Relaxed structures: Si3Ge2Sn

In Si3Ge2Sn, one Sn atom in 6 (next to 4 Ge) was replaced by Mg, Ga or Bi. All runs used one cell of 36 atoms, in which the atoms and the lattice relaxed.

Si3Ge2Sn (Cm), relaxed in r2SCAN:
{"group": "Cm", "cell": {"a": 17.57, "b": 4.023, "c": 8.059, "beta": 103.23}, "sites": [["Ge", "2a", 0.0045, 0.5, 0.7645], ["Ge", "2a", 0.0863, 0.5, 0.0507], ["Ge", "2a", 0.1817, 0, 0.5863], ["Ge", "2a", 0.4924, 0, 0.2348], ["Si", "2a", 0.1666, 0, 0.0884], ["Si", "2a", 0.2485, 0, 0.8873], ["Si", "2a", 0.2544, 0, 0.3636], ["Si", "2a", 0.3246, 0.5, 0.9312], ["Si", "2a", 0.331, 0.5, 0.3959], ["Si", "2a", 0.4125, 0.5, 0.2003], ["Sn", "2a", 0.087, 0.5, 0.5371], ["Sn", "2a", 0.4104, 0.5, 0.7099]]}

Si3Ge2Sn (Cm), relaxed in PBEsol:
{"group": "Cm", "cell": {"a": 17.516, "b": 4.009, "c": 8.055, "beta": 103.2}, "sites": [["Ge", "2a", 0.0047, 0.5, 0.7643], ["Ge", "2a", 0.0864, 0.5, 0.051], ["Ge", "2a", 0.1829, 0, 0.5872], ["Ge", "2a", 0.4922, 0, 0.2346], ["Si", "2a", 0.1666, 0, 0.0891], ["Si", "2a", 0.2482, 0, 0.8887], ["Si", "2a", 0.2545, 0, 0.3626], ["Si", "2a", 0.3244, 0.5, 0.9322], ["Si", "2a", 0.331, 0.5, 0.3949], ["Si", "2a", 0.4127, 0.5, 0.2001], ["Sn", "2a", 0.087, 0.5, 0.5362], ["Sn", "2a", 0.4093, 0.5, 0.7091]]}

Mg substituting for Sn (next to 4 Ge) in Si3Ge2Sn (Cm), 1 in 6, relaxed in r2SCAN:
36
Lattice="-1.848 -3.9124 7.8763 -8.9458 -5.8659 -0.0378 8.9427 -5.8614 0.0424" pbc="T T T"
Ge 1.401 -9.76 0.426
Ge 1.399 -5.875 0.433
Ge 1.44 -1.955 0.419
Si 2.822 -7.816 0.73
Si -6.131 -5.849 0.687
Si 2.815 -3.929 0.716
Si -1.958 -7.836 1.535
Si 7.005 -5.833 1.58
Si -1.912 -3.918 1.581
Ge -0.568 -1.932 1.842
Ge -0.601 -9.762 1.854
Ge -0.572 -5.895 1.89
Si -5.087 -9.777 2.839
Si -5.053 -5.868 2.848
Si 3.894 -7.81 2.89
Si -3.739 -7.833 3.096
Si 5.214 -5.852 3.134
Si -3.721 -3.909 3.089
Mg 0.448 -9.771 4.137
Sn -8.369 -7.7 4.162
Sn 0.584 -5.985 4.243
Ge -6.797 -9.765 4.587
Ge 2.244 -11.568 4.658
Ge 2.25 -7.992 4.657
Sn -2.983 -11.677 5.597
Sn -2.97 -7.886 5.593
Sn -2.938 -3.906 5.574
Ge -1.28 -13.645 6.026
Ge -1.221 -9.789 6.02
Ge -1.294 -5.902 6.039
Si 2.794 -11.735 7.019
Si -6.182 -9.762 6.964
Si 2.797 -7.829 7.018
Si -4.897 -11.716 7.331
Si 4.089 -9.789 7.378
Si -4.858 -7.825 7.354

Mg substituting for Sn (next to 4 Ge) in Si3Ge2Sn (Cm), 1 in 6, relaxed in PBEsol:
36
Lattice="-1.8426 -3.8898 7.8606 -8.9453 -5.8316 -0.0436 8.946 -5.8329 0.0466" pbc="T T T"
Ge 1.408 -9.708 0.423
Ge 1.401 -5.847 0.448
Ge 1.442 -1.946 0.421
Si 2.828 -7.775 0.736
Si -6.128 -5.815 0.686
Si 2.817 -3.91 0.722
Si -1.962 -7.787 1.524
Si 7.007 -5.808 1.58
Si -1.902 -3.897 1.578
Ge -0.606 -9.705 1.819
Ge -0.563 -1.919 1.839
Ge -0.568 -5.866 1.898
Si -5.083 -9.724 2.83
Si -5.042 -5.837 2.836
Si 3.905 -7.772 2.884
Si -3.732 -7.792 3.086
Si 5.221 -5.82 3.131
Si -3.711 -3.887 3.077
Mg 0.429 -9.72 4.101
Sn -8.35 -7.629 4.141
Sn 0.606 -5.976 4.238
Ge -6.795 -9.705 4.571
Ge 2.266 -11.463 4.652
Ge 2.27 -7.992 4.655
Sn -2.993 -11.607 5.586
Sn -2.979 -7.851 5.582
Sn -2.941 -3.882 5.561
Ge -1.264 -13.562 6.004
Ge -1.204 -9.736 6.015
Ge -1.284 -5.876 6.023
Si -6.188 -9.701 6.945
Si 2.796 -11.675 7.012
Si 2.799 -7.79 7.015
Si -4.906 -11.645 7.315
Si -4.857 -7.781 7.345
Si 4.092 -9.74 7.371

Ga substituting for Sn (next to 4 Ge) in Si3Ge2Sn (Cm), 1 in 6, relaxed in r2SCAN:
36
Lattice="-1.8388 -3.9652 7.818 -8.8186 -5.9478 -0.0199 8.8186 -5.948 0.0198" pbc="T T T"
Ge 1.409 -9.909 0.443
Ge 1.425 -5.952 0.369
Ge 1.431 -1.982 0.41
Si 2.782 -7.932 0.703
Si -6.043 -5.94 0.691
Si 2.781 -3.972 0.699
Si -1.914 -3.964 1.55
Si -1.904 -7.957 1.565
Si 6.921 -5.923 1.595
Ge -0.569 -5.955 1.806
Ge -0.571 -1.977 1.836
Ge -0.526 -9.911 1.964
Si -4.998 -9.914 2.832
Si 3.796 -7.935 2.867
Si -5.023 -5.943 2.852
Si -3.707 -7.923 3.09
Si 5.113 -5.957 3.114
Si -3.709 -3.964 3.077
Ga 0.519 -9.912 4.176
Sn -8.285 -7.896 4.186
Sn 0.535 -5.984 4.177
Ge 2.07 -11.766 4.58
Ge -6.685 -9.916 4.577
Ge 2.069 -8.057 4.575
Sn -2.875 -11.856 5.546
Sn -2.873 -7.973 5.542
Sn -2.905 -3.962 5.539
Ge -1.179 -9.915 5.884
Ge -1.308 -13.873 6.005
Ge -1.305 -5.952 5.979
Si 2.735 -11.886 6.928
Si -6.074 -9.918 6.937
Si 2.735 -7.935 6.922
Si -4.797 -11.905 7.273
Si 4.015 -9.909 7.31
Si -4.804 -7.926 7.26

Ga substituting for Sn (next to 4 Ge) in Si3Ge2Sn (Cm), 1 in 6, relaxed in PBEsol:
36
Lattice="-1.835 -3.9559 7.7991 -8.8022 -5.934 -0.0203 8.8022 -5.9342 0.0201" pbc="T T T"
Ge 1.406 -9.885 0.445
Ge 1.424 -5.939 0.372
Ge 1.431 -1.978 0.413
Si 2.777 -7.913 0.704
Si -6.032 -5.925 0.692
Si 2.776 -3.963 0.7
Si -1.909 -3.955 1.546
Si -1.9 -7.939 1.561
Si 6.909 -5.908 1.59
Ge -0.571 -5.941 1.8
Ge -0.571 -1.972 1.83
Ge -0.528 -9.888 1.959
Si -4.981 -9.891 2.822
Si -5.008 -5.93 2.843
Si 3.794 -7.915 2.858
Si -3.697 -7.904 3.081
Si 5.106 -5.943 3.104
Si -3.701 -3.955 3.066
Ga 0.521 -9.889 4.158
Sn -8.263 -7.876 4.173
Sn 0.539 -5.971 4.164
Ge 2.071 -11.732 4.569
Ge -6.665 -9.894 4.566
Ge 2.071 -8.044 4.563
Sn -2.877 -11.825 5.534
Sn -2.875 -7.958 5.53
Sn -2.91 -3.953 5.525
Ge -1.171 -9.892 5.868
Ge -1.306 -13.84 5.988
Ge -1.303 -5.938 5.963
Si 2.727 -11.859 6.913
Si -6.066 -9.895 6.924
Si 2.726 -7.916 6.907
Si -4.802 -7.907 7.244
Si -4.795 -11.877 7.258
Si 4 -9.886 7.296

Bi substituting for Sn (next to 4 Ge) in Si3Ge2Sn (Cm), 1 in 6, relaxed in r2SCAN:
36
Lattice="-1.852 -4.0391 7.903 -8.7517 -6.06 0.0099 8.7514 -6.0595 -0.0112" pbc="T T T"
Ge 1.439 -10.103 0.376
Ge 1.432 -6.057 0.421
Ge 1.419 -2.019 0.394
Si 2.753 -8.081 0.702
Si -5.995 -6.065 0.702
Si 2.753 -4.033 0.705
Si -1.915 -8.059 1.574
Si 6.835 -6.08 1.566
Si -1.901 -4.039 1.579
Ge -0.607 -10.101 1.743
Ge -0.569 -2.024 1.847
Ge -0.571 -6.055 1.858
Si 3.798 -8.085 2.848
Si -4.972 -10.098 2.869
Si -4.955 -6.056 2.852
Si -3.697 -8.083 3.116
Si 5.053 -6.055 3.107
Si -3.683 -4.041 3.122
Bi 0.527 -10.099 4.242
Sn -8.231 -8.1 4.242
Sn 0.525 -6.039 4.244
Ge 2.162 -12.201 4.655
Ge -6.63 -10.097 4.651
Ge 2.164 -8 4.663
Sn -2.912 -12.143 5.6
Sn -2.913 -8.051 5.599
Sn -2.897 -4.043 5.607
Ge -1.34 -14.144 6.033
Ge -1.337 -6.056 6.044
Ge -1.419 -10.097 6.115
Si 2.714 -12.12 7.043
Si -6.045 -10.094 7.028
Si 2.715 -8.082 7.052
Si -4.804 -12.113 7.37
Si 3.954 -10.1 7.36
Si -4.8 -8.083 7.376

Bi substituting for Sn (next to 4 Ge) in Si3Ge2Sn (Cm), 1 in 6, relaxed in PBEsol:
36
Lattice="-1.8482 -4.0354 7.8826 -8.7233 -6.0539 0.0127 8.7233 -6.0538 -0.0135" pbc="T T T"
Ge 1.438 -10.094 0.379
Ge 1.431 -6.05 0.421
Ge 1.416 -2.017 0.395
Si 2.742 -8.073 0.7
Si -5.977 -6.06 0.702
Si 2.741 -4.028 0.704
Si -1.907 -8.051 1.573
Si 6.815 -6.076 1.564
Si -1.893 -4.035 1.576
Ge -0.606 -10.091 1.741
Ge -0.572 -6.048 1.849
Ge -0.569 -2.022 1.842
Si 3.792 -8.078 2.835
Si -4.932 -6.049 2.84
Si -4.951 -10.089 2.86
Si -3.688 -8.075 3.105
Si 5.034 -6.049 3.095
Si -3.672 -4.037 3.112
Bi 0.531 -10.089 4.231
Sn -8.203 -8.093 4.232
Sn 0.525 -6.032 4.228
Ge 2.164 -12.192 4.643
Ge -6.601 -10.087 4.643
Ge 2.166 -7.989 4.651
Sn -2.913 -12.134 5.585
Sn -2.915 -8.042 5.583
Sn -2.899 -4.04 5.591
Ge -1.341 -14.132 6.018
Ge -1.337 -6.05 6.025
Ge -1.421 -10.087 6.096
Si 2.702 -12.107 7.03
Si -6.028 -10.085 7.016
Si 2.703 -8.075 7.038
Si 3.934 -10.09 7.344
Si -4.797 -12.102 7.354
Si -4.793 -8.075 7.36
